Trigonal Cu2HgSiO4 from first principles

This crystal was derived from Cu2ZnSiO4 (P-3m1; itself made from CuGaO2 by substitution) by replacing Zn by Hg.

Method
VASP relaxed the cell in PBE, with PBE PAW potentials (O, Si, Cu, Hg), a 520 eV cutoff, Gaussian smearing of 0.1 eV. That geometry also served for r2SCAN (our DFT code). A copy was also relaxed with the machine-learned potential SevenNet-l3i5.

Computing times, on virtual CPUs of a shared Intel Xeon (Granite Rapids) server
Method | k-points | One run
PBE (VASP) | 14×14×3 | not given
r2SCAN (our DFT code) | 14×14×3 | 68 s on 4 CPUs
HSE06 (our DFT code) | 8×8×2 | 1.7 min on 4 CPUs
SevenNet-l3i5 | n/a | under 1 s on 1 CPU
One run is the wall time to compute the 8-atom cell from scratch, at fixed geometry with those k-points, plus any analysis of its bands, orbitals and charges, which differs between methods.

A machine-learned potential finds that this structure, once disturbed, distorts and gains at least 274 meV per atom. The spins were started parallel, and another order may lie lower.

Structure
data_Cu2HgSiO4
_symmetry_space_group_name_H-M 'P-3m1'
_symmetry_Int_Tables_number 164
_cell_length_a 3.081
_cell_length_b 3.081
_cell_length_c 12.3
_cell_angle_alpha 90
_cell_angle_beta 90
_cell_angle_gamma 120
loop_
_atom_site_label
_atom_site_fract_x
_atom_site_fract_y
_atom_site_fract_z
O1 0.3333 0.6667 0.43
O2 0.3333 0.6667 0.1232
Si1 0 0 0.5
Cu1 0.3333 0.6667 0.2676
Hg1 0 0 0

Properties
Formation energy (eV/atom): PBE gives −0.570, SevenNet-l3i5 gives −0.628
Spin moment per atom (μB): PBE gives 0.06, r2SCAN gives 0.06
Volume per atom (Å³): PBE gives 12.64, SevenNet-l3i5 gives 12.51
Bulk modulus (GPa): SevenNet-l3i5 gives 146

It has no band gap in PBE, and the states at the Fermi level are mainly O p and Cu d. In GPAW, PBE gives a spin moment per atom of 0.00 μB. PBE in our DFT code has no result, as its electronic state failed the program's own checks.

Stability
At 0 K, SevenNet-l3i5 finds it unstable, with imaginary vibration in a supercell of 32 atoms (down to 243i cm⁻¹).